Crystal record: UO2Cl2 (R-3m)

UO2Cl2 was derived from UO2F2 (R-3m) by replacing F by Cl.

Method
Our DFT code relaxed the cell in r2SCAN+D3(BJ), with our DFT code's soft PAW datasets, plane waves to 500 eV, Gaussian smearing of 0.02 eV. That geometry also served for the hybrid HSE06+D3(BJ) (our DFT code). A copy was also relaxed with rVV10 (our DFT code).

Computing times, on virtual CPUs of a shared AMD EPYC server
Method | k-points | One run
r2SCAN+D3(BJ) (our DFT code) | 6×6×6 | 31 s on 1 CPU
rVV10 (our DFT code) | 6×6×6 | 15 s on 1 CPU
r2SCAN (VASP) | 6×6×6 | not given
TASK (VASP) | 6×6×6 | not given
DD-RSH-CAM (VASP) | 3×3×3 | not given
HSE06+D3(BJ) (our DFT code) | 3×3×3 | 44 s on 1 CPU
HSE06+BSE (VASP) | 6×6×6 | not given
One run is the wall time to compute the 5-atom cell from scratch, at fixed geometry with those k-points, plus any analysis of its bands, orbitals and charges, which differs between methods. One run of DD-RSH-CAM (VASP) leaves out the run for its permittivity. Semilocal runs correct the energies, forces and stresses of HSE06+D3(BJ) (our DFT code) for a coarse k-mesh, and a single run's time leaves them out. The time of a method with +BSE in its name includes its semilocal bands and screening, but not the run whose gap it borrows.

The cell's proportions changed by 27% as it relaxed. Spin-orbit coupling is left out of the properties listed below, though it is strong in a 5f shell. Spin-orbit coupling splits 5f bands by about 1 eV, so the gaps, masses and densities of states of a method without it are rough. The HSE06+D3(BJ) k-mesh is coarse, which can put its gap about 0.05 eV off.

Properties
Property | r2SCAN+D3(BJ) | HSE06+D3(BJ) | rVV10
Band gap (eV) | 2.46 | 3.98 | 1.93
Formation energy (eV/atom) | −2.567 | n/a | −2.519
Volume per atom (Å³) | 19.60 | n/a | 19.76
Bulk modulus (GPa) | n/a | n/a | 32

In r2SCAN+D3(BJ) the gap is nearly direct; the valence edge is mainly Cl p; the conduction edge is mainly U f. The hybrid DD-RSH-CAM in the program VASP disagrees on the band gap, giving 5.80 eV. LDA in the program VASP disagrees on the volume per atom, giving 18.08 Å³.

Stability
At 0 K, rVV10 finds no imaginary vibration at the zone centre.

Structure
The crystal is trigonal (R-3m). Its primitive cell in JSON:
{"lattice_angstrom": [[4.9498, 0.0, 0.0], [-2.4749, -4.2867, 0.0], [0.0, 2.8578, -4.6178]], "species": ["O", "O", "Cl", "Cl", "U"], "fractional": [[0.874, 0.7481, 0.6221], [0.126, 0.2519, 0.3779], [0.6298, 0.2597, 0.8895], [0.3702, 0.7403, 0.1105], [0.0, 0.0, 0.0]]}